Relaxed structures: Pd3AgCuIn

In Pd3AgCuIn, every Cu atom was replaced by Co or Au. Each began in the structure of Pd3AgCuIn, and the atoms and the lattice relaxed within its symmetry.

Pd3AgCuIn (P3m1), unstable to distortion according to a learned potential, relaxed in PBE (Quantum ESPRESSO):
{"group": "P3m1", "cell": {"a": 4.483, "c": 5.515}, "sites": [["Ag", "1c", "2/3", "1/3", 0.3264], ["Cu", "1a", 0, 0, 0.0147], ["In", "1b", "1/3", "2/3", 0.6613], ["Pd", "1a", 0, 0, 0.5112], ["Pd", "1b", "1/3", "2/3", 0.1497], ["Pd", "1c", "2/3", "1/3", 0.8369]]}

Pd3AgCuIn (P3m1), unstable to distortion according to a learned potential, relaxed in LDA (SIESTA):
{"group": "P3m1", "cell": {"a": 4.36, "c": 5.374}, "sites": [["Ag", "1c", "2/3", "1/3", 0.3264], ["Cu", "1a", 0, 0, 0.015], ["In", "1b", "1/3", "2/3", 0.6618], ["Pd", "1a", 0, 0, 0.5072], ["Pd", "1b", "1/3", "2/3", 0.1505], ["Pd", "1c", "2/3", "1/3", 0.839]]}

Pd3AgCoIn (P3m1), spin-polarized, unstable to distortion according to a learned potential, relaxed in PBE (Quantum ESPRESSO):
{"group": "P3m1", "cell": {"a": 4.481, "c": 5.54}, "sites": [["Ag", "1c", "2/3", "1/3", 0.3267], ["Co", "1a", 0, 0, 0.0195], ["In", "1b", "1/3", "2/3", 0.6572], ["Pd", "1a", 0, 0, 0.5139], ["Pd", "1b", "1/3", "2/3", 0.1435], ["Pd", "1c", "2/3", "1/3", 0.8393]]}

Pd3AgCoIn (P3m1), spin-polarized, unstable to distortion according to a learned potential, relaxed in LDA (SIESTA):
{"group": "P3m1", "cell": {"a": 4.356, "c": 5.387}, "sites": [["Ag", "1c", "2/3", "1/3", 0.3269], ["Co", "1a", 0, 0, 0.0177], ["In", "1b", "1/3", "2/3", 0.6597], ["Pd", "1a", 0, 0, 0.5083], ["Pd", "1b", "1/3", "2/3", 0.1451], ["Pd", "1c", "2/3", "1/3", 0.8423]]}

Pd3AgAuIn (P3m1), unstable to distortion according to a learned potential, relaxed in PBE (Quantum ESPRESSO):
{"group": "P3m1", "cell": {"a": 4.576, "c": 5.605}, "sites": [["Ag", "1c", "2/3", "1/3", 0.3214], ["Au", "1a", 0, 0, 0.013], ["In", "1b", "1/3", "2/3", 0.6657], ["Pd", "1a", 0, 0, 0.5118], ["Pd", "1b", "1/3", "2/3", 0.1656], ["Pd", "1c", "2/3", "1/3", 0.8224]]}

Pd3AgAuIn (P3m1), unstable to distortion according to a learned potential, relaxed in LDA (SIESTA):
{"group": "P3m1", "cell": {"a": 4.453, "c": 5.459}, "sites": [["Ag", "1c", "2/3", "1/3", 0.3224], ["Au", "1a", 0, 0, 0.0125], ["In", "1b", "1/3", "2/3", 0.6649], ["Pd", "1a", 0, 0, 0.5096], ["Pd", "1b", "1/3", "2/3", 0.1659], ["Pd", "1c", "2/3", "1/3", 0.8247]]}

Pd3AgAuIn (P3m1), held on the lattice of Pd3AgCuIn, relaxed in PBEsol (GPAW):
{"group": "P3m1", "cell": {"a": 4.408, "c": 5.425}, "sites": [["Ag", "1c", "2/3", "1/3", 0.3228], ["Au", "1a", 0, 0, 0.0097], ["In", "1b", "1/3", "2/3", 0.6673], ["Pd", "1a", 0, 0, 0.5073], ["Pd", "1b", "1/3", "2/3", 0.1697], ["Pd", "1c", "2/3", "1/3", 0.8232]]}

Pd3AgAuIn (P3m1), held on the lattice of Pd3AgCuIn, relaxed in PBE (Quantum ESPRESSO):
{"group": "P3m1", "cell": {"a": 4.483, "c": 5.516}, "sites": [["Ag", "1c", "2/3", "1/3", 0.3227], ["Au", "1a", 0, 0, 0.0109], ["In", "1b", "1/3", "2/3", 0.6664], ["Pd", "1a", 0, 0, 0.5092], ["Pd", "1b", "1/3", "2/3", 0.1674], ["Pd", "1c", "2/3", "1/3", 0.8234]]}

Pd3AgAuIn (P3m1), held on the lattice of Pd3AgCuIn, relaxed in LDA (SIESTA):
{"group": "P3m1", "cell": {"a": 4.36, "c": 5.374}, "sites": [["Ag", "1c", "2/3", "1/3", 0.3237], ["Au", "1a", 0, 0, 0.0103], ["In", "1b", "1/3", "2/3", 0.6659], ["Pd", "1a", 0, 0, 0.5073], ["Pd", "1b", "1/3", "2/3", 0.1677], ["Pd", "1c", "2/3", "1/3", 0.8252]]}
